Relaxed structures: PbZrO3

In PbZrO3, one Zr atom in 8 was replaced by Ti or Hf. All runs used one cell of 40 atoms, in which the atoms and the lattice relaxed.

Ti substituting for Zr in PbZrO3 (Pbam), 1 in 8, relaxed in HSE06:
40
Lattice="-5.8985 -0.0022 0.0007 0.001 0.0013 -8.1643 -0.0043 -11.732 0.0019" pbc="T T T"
Pb -4.802 -7.295 -8.102
O -5.883 -5.9 -6.48
O -2.887 -11.701 -6.395
O -2.992 -5.868 -6.271
O -5.893 -0.003 -6.23
Zr -4.479 -10.308 -6.127
Zr -1.568 -7.29 -6.125
Zr -4.384 -4.387 -6.117
Zr -1.41 -1.431 -6.13
O -2.784 -8.916 -5.869
O -5.716 -8.685 -5.89
O -0.225 -3.093 -5.943
O -3.111 -2.804 -5.943
O -4.144 -10.612 -4.078
Pb -1.764 -10.209 -4.091
Pb -4.759 -7.417 -4.11
O -1.207 -7.035 -4.078
O -4.742 -4.59 -4.061
Pb -1.224 -4.176 -4.044
Pb -4.061 -1.52 -3.991
O -1.682 -1.313 -3.994
O -2.811 -8.936 -2.284
O -5.764 -8.75 -2.306
O -0.279 -2.967 -2.185
Zr -4.477 -10.291 -2.054
O -3.151 -2.79 -2.145
Zr -1.553 -7.318 -2.035
Zr -4.362 -4.439 -2.031
Ti -1.338 -1.391 -2.034
O -2.958 -5.857 -1.882
O -0.014 -0.119 -1.944
O -2.867 -0.052 -1.798
O -0.008 -5.872 -1.684
O -1.566 -1.707 -0.073
Pb -4.021 -1.539 -0.146
Pb -1.809 -10.316 -0.007
O -4.24 -10.027 -0.018
O -1.326 -7.714 -0.002
Pb -1.151 -4.254 -0.043
O -4.627 -4.038 0

Ti substituting for Zr in PbZrO3 (Pbam), 1 in 8, relaxed in PBEsol:
40
Lattice="-5.8447 -0.0001 -0.0016 -0.0022 -0.0005 -8.1302 -0.0002 -11.6995 -0.0007" pbc="T T T"
Pb -4.684 -7.275 -8.117
Pb -1.19 -4.319 -8.123
O -5.824 -5.873 -6.511
O -2.863 -11.661 -6.45
O -2.929 -5.834 -6.291
O -5.83 -0.011 -6.257
Zr -4.42 -10.251 -6.104
Zr -1.522 -7.305 -6.097
Zr -4.349 -4.383 -6.096
Zr -1.411 -1.446 -6.082
O -0.252 -3.117 -5.902
O -3.129 -2.752 -5.93
O -2.775 -8.88 -5.781
O -5.672 -8.651 -5.818
O -4.109 -10.666 -4.07
Pb -4.629 -7.369 -4.066
O -1.182 -6.899 -4.063
O -4.691 -4.638 -4.051
Pb -1.694 -10.253 -4.034
Pb -1.256 -4.269 -4.017
Pb -4.11 -1.494 -3.976
O -1.692 -1.226 -3.995
O -2.807 -8.888 -2.336
O -5.717 -8.71 -2.343
O -0.236 -2.952 -2.234
O -3.068 -2.76 -2.17
Zr -4.438 -10.28 -2.042
Zr -1.526 -7.309 -2.032
Zr -4.327 -4.381 -2.018
Ti -1.367 -1.449 -2.008
O -0.037 -0.102 -1.915
O -2.931 -5.831 -1.844
O -2.852 -0.022 -1.754
O -5.844 -5.842 -1.654
O -1.539 -1.731 -0.078
Pb -4.054 -1.495 -0.064
Pb -1.709 -10.355 -0.037
O -4.23 -9.924 -0.022
O -1.313 -7.729 -0.007
O -4.575 -3.971 -0.003

Ti substituting for Zr in PbZrO3 (Pbam), 1 in 8, relaxed in r2SCAN:
40
Lattice="-5.8881 0.0001 -0.001 -0.0013 -0.0006 -8.1736 0.0001 -11.7549 -0.0008" pbc="T T T"
Pb -4.76 -7.302 -8.156
O -5.848 -5.918 -6.518
O -2.859 -11.699 -6.449
O -2.938 -5.844 -6.298
O -5.853 -0.031 -6.257
Zr -4.461 -10.312 -6.14
Zr -1.548 -7.327 -6.133
Zr -4.373 -4.401 -6.128
Zr -1.412 -1.445 -6.124
O -3.143 -2.77 -5.963
O -5.73 -8.715 -5.854
O -0.252 -3.13 -5.948
O -2.811 -8.904 -5.821
O -4.132 -10.689 -4.087
Pb -1.738 -10.266 -4.082
Pb -4.706 -7.424 -4.107
O -1.19 -6.969 -4.084
O -4.733 -4.622 -4.07
Pb -1.239 -4.26 -4.05
Pb -4.106 -1.508 -4.003
O -1.703 -1.27 -4.006
O -2.819 -8.936 -2.327
O -5.757 -8.757 -2.341
O -0.262 -2.974 -2.216
O -3.121 -2.771 -2.159
Zr -4.476 -10.324 -2.057
Zr -1.546 -7.338 -2.043
Zr -4.352 -4.419 -2.033
Ti -1.361 -1.437 -2.033
O -2.946 -5.854 -1.87
O -0.029 -0.115 -1.935
O -2.865 -0.025 -1.769
O -5.88 -5.88 -1.67
O -1.56 -1.724 -0.074
Pb -4.052 -1.528 -0.1
Pb -1.763 -10.399 -0.046
O -4.249 -10.007 -0.022
O -1.316 -7.74 -0.006
Pb -1.17 -4.302 -0.009
O -4.61 -4.015 -0.002

Hf substituting for Zr in PbZrO3 (Pbam), 1 in 8, relaxed in HSE06:
40
Lattice="-5.9138 0.0007 -0.0004 -0.0006 0 -8.2093 0.0015 -11.7865 0" pbc="T T T"
Pb -1.12 -4.405 -8.203
Pb -4.082 -1.485 -8.196
O -2.945 -11.78 -6.513
O -5.905 -5.899 -6.522
O -2.948 -5.885 -6.301
O -5.9 -0.011 -6.297
Zr -4.498 -10.331 -6.16
Zr -1.543 -7.346 -6.16
Zr -4.369 -4.441 -6.159
Zr -1.413 -1.451 -6.16
O -2.771 -8.967 -5.924
O -5.727 -8.712 -5.925
O -0.2 -3.089 -5.94
O -3.158 -2.801 -5.947
O -4.14 -10.621 -4.104
Pb -1.785 -10.232 -4.1
Pb -4.743 -7.45 -4.1
O -1.183 -7.063 -4.104
O -4.729 -4.707 -4.105
Pb -1.173 -4.334 -4.099
Pb -4.134 -1.545 -4.104
O -1.768 -1.188 -4.1
O -2.771 -8.97 -2.282
O -5.727 -8.714 -2.283
O -0.191 -3.075 -2.276
O -3.139 -2.807 -2.269
Zr -4.507 -10.343 -2.049
Zr -1.547 -7.344 -2.049
Zr -4.371 -4.433 -2.049
Hf -1.425 -1.456 -2.049
O -2.956 -5.887 -1.911
O 0 -0.012 -1.916
O -5.908 -5.895 -1.694
O -2.947 0.001 -1.702
Pb -1.837 -10.313 -0.008
O -4.274 -9.982 -0.002
O -1.319 -7.707 -0.001
Pb -4.796 -7.365 -0.007
O -4.594 -4.075 -0.001
O -1.627 -1.805 -0.005

Hf substituting for Zr in PbZrO3 (Pbam), 1 in 8, relaxed in PBEsol:
40
Lattice="-5.8715 0.0004 -0.0002 -0.0002 -0.0001 -8.1735 0.0008 -11.7617 -0.0001" pbc="T T T"
Pb -1.173 -4.418 -8.169
Pb -4.112 -1.457 -8.166
O -2.925 -11.755 -6.513
O -5.866 -5.885 -6.523
O -2.932 -5.876 -6.305
O -5.859 -0.01 -6.297
Zr -4.451 -10.298 -6.132
Zr -1.517 -7.342 -6.133
Zr -4.355 -4.419 -6.132
Zr -1.419 -1.461 -6.132
O -2.748 -8.957 -5.87
O -5.683 -8.685 -5.871
O -0.2 -3.089 -5.881
O -3.135 -2.791 -5.89
O -4.107 -10.661 -4.087
Pb -1.711 -10.252 -4.082
Pb -4.647 -7.394 -4.082
O -1.172 -6.986 -4.086
O -4.699 -4.763 -4.086
Pb -1.227 -4.361 -4.08
Pb -4.166 -1.506 -4.083
O -1.756 -1.124 -4.08
O -2.752 -8.958 -2.303
O -5.686 -8.69 -2.302
O -0.189 -3.068 -2.299
O -3.114 -2.797 -2.287
Zr -4.458 -10.309 -2.041
Zr -1.522 -7.341 -2.041
Zr -4.356 -4.411 -2.04
Hf -1.427 -1.463 -2.04
O -2.939 -5.878 -1.871
O -5.87 -0.016 -1.882
O -5.87 -5.88 -1.658
O -2.925 -0.002 -1.666
Pb -1.764 -10.312 -0.004
O -4.249 -9.92 -0.002
O -1.317 -7.734 -0.001
Pb -4.701 -7.331 -0.005
O -4.559 -4.024 0
O -1.605 -1.839 -0.007

Hf substituting for Zr in PbZrO3 (Pbam), 1 in 8, relaxed in r2SCAN:
40
Lattice="-5.9105 0.0006 -0.0002 -0.0003 0.0001 -8.2164 0.0012 -11.8147 0.0001" pbc="T T T"
Pb -1.149 -4.427 -8.211
Pb -4.107 -1.475 -8.208
O -2.939 -11.805 -6.537
O -5.9 -5.915 -6.549
O -2.947 -5.898 -6.322
O -5.894 -0.014 -6.314
Zr -4.489 -10.349 -6.165
Zr -1.537 -7.37 -6.165
Zr -4.373 -4.444 -6.164
Zr -1.418 -1.462 -6.165
O -2.77 -8.991 -5.909
O -5.724 -8.73 -5.911
O -0.205 -3.104 -5.929
O -3.159 -2.802 -5.938
O -4.13 -10.686 -4.108
Pb -1.755 -10.279 -4.103
Pb -4.712 -7.447 -4.103
O -1.175 -7.042 -4.107
O -4.735 -4.75 -4.107
Pb -1.203 -4.361 -4.1
Pb -4.16 -1.527 -4.104
O -1.771 -1.163 -4.099
O -2.772 -8.995 -2.305
O -5.726 -8.735 -2.305
O -0.195 -3.081 -2.293
O -3.137 -2.807 -2.281
Zr -4.499 -10.363 -2.051
Zr -1.542 -7.368 -2.051
Zr -4.375 -4.435 -2.051
Hf -1.428 -1.465 -2.05
O -2.956 -5.9 -1.897
O 0 -0.02 -1.907
O -5.905 -5.909 -1.675
O -2.94 -0.001 -1.687
Pb -1.807 -10.357 -0.008
O -4.273 -9.99 -0.003
O -1.321 -7.747 -0.001
Pb -4.765 -7.365 -0.006
O -4.593 -4.062 0
O -1.619 -1.825 -0.009
